Computed properties of NbIrLi (P-62m)

NbIrLi was modelled from NbIrZn (P-62m) by replacing Zn by Li.

The geometry is from r2SCAN (our DFT code, 500 eV cutoff) under symmetry constraints. Single-point runs followed with the hybrid HSE06 (our DFT code). Values from PBEsol (our DFT code) and the machine-learned potential PET-OMat-S follow a separate relaxation.

Computing times, on virtual CPUs of a shared AMD EPYC server
Method | k-points | One run
r2SCAN (our DFT code) | 5×5×11 | 60 s on 1 CPU
PBEsol (our DFT code) | 5×5×11 | 30 s on 1 CPU
MS2 (VASP) | 5×5×11 | not given
HSE06 (our DFT code) | 5×5×10 | 95 s on 4 CPUs
HSE12s (our DFT code) | 5×5×10 | 1.8 min on 4 CPUs
PET-OMat-S | n/a | under 1 s on 1 CPU
PBEsol+DMFT (w2dynamics) | 14×6×6 | not given
One run is the wall time to compute the 9-atom cell from scratch, at fixed geometry with those k-points, plus any analysis of its bands, orbitals and charges, which differs between methods. DMFT's k-points and times are for primitive cells, which can have fewer atoms, and one run covers its bands and all the iterations of its loop.

A machine-learned potential finds that this structure, once disturbed, distorts and gains at least 8 meV per atom. HSE06 tends to make a metal's bands too wide and its moments too large, so a GGA is often nearer to measurement. The density of states is a broadened average over interpolated bands, and can be 20% or more from the value at the Fermi level itself.

data_NbIrLi
_symmetry_space_group_name_H-M 'P-62m'
_symmetry_Int_Tables_number 189
_cell_length_a 7.351
_cell_length_b 7.351
_cell_length_c 2.833
_cell_angle_alpha 90
_cell_angle_beta 90
_cell_angle_gamma 120
loop_
_atom_site_label
_atom_site_fract_x
_atom_site_fract_y
_atom_site_fract_z
Li1 0 0.297 0.5
Nb1 0 0.6367 0
Ir1 0 0 0
Ir2 0.3333 0.6667 0.5

At 0 K, PBEsol finds it unstable, with imaginary vibration at the zone centre (down to 47i cm⁻¹).

Formation energy (eV/atom): r2SCAN gives −0.256, PBEsol gives −0.194, PET-OMat-S gives −0.223
Volume per atom (Å³): r2SCAN gives 14.73, PBEsol gives 14.46, PET-OMat-S gives 15.03
Bulk modulus (GPa): PBEsol gives 179, PET-OMat-S gives 165
Density of states at E_F (states/eV per atom): r2SCAN gives 0.74, HSE06 gives 0.60, PBEsol gives 0.77
Shear modulus (GPa): PBEsol gives 56, PET-OMat-S gives 45
Debye temperature from elasticity (K): PBEsol gives 308, PET-OMat-S gives 278

It has no band gap in r2SCAN, and the states at the Fermi level are mainly Nb d and Ir d. It has none in HSE06 or HSE12s either. Dynamical mean-field theory (PBEsol+DMFT in w2dynamics; U = 3 eV and J = 0.48 eV on Nb d) describes the paramagnet at 600 K. Such results depend on U and J. The paramagnet is a Fermi liquid. It has a mass enhancement of 1.1 and no large unscreened d moment.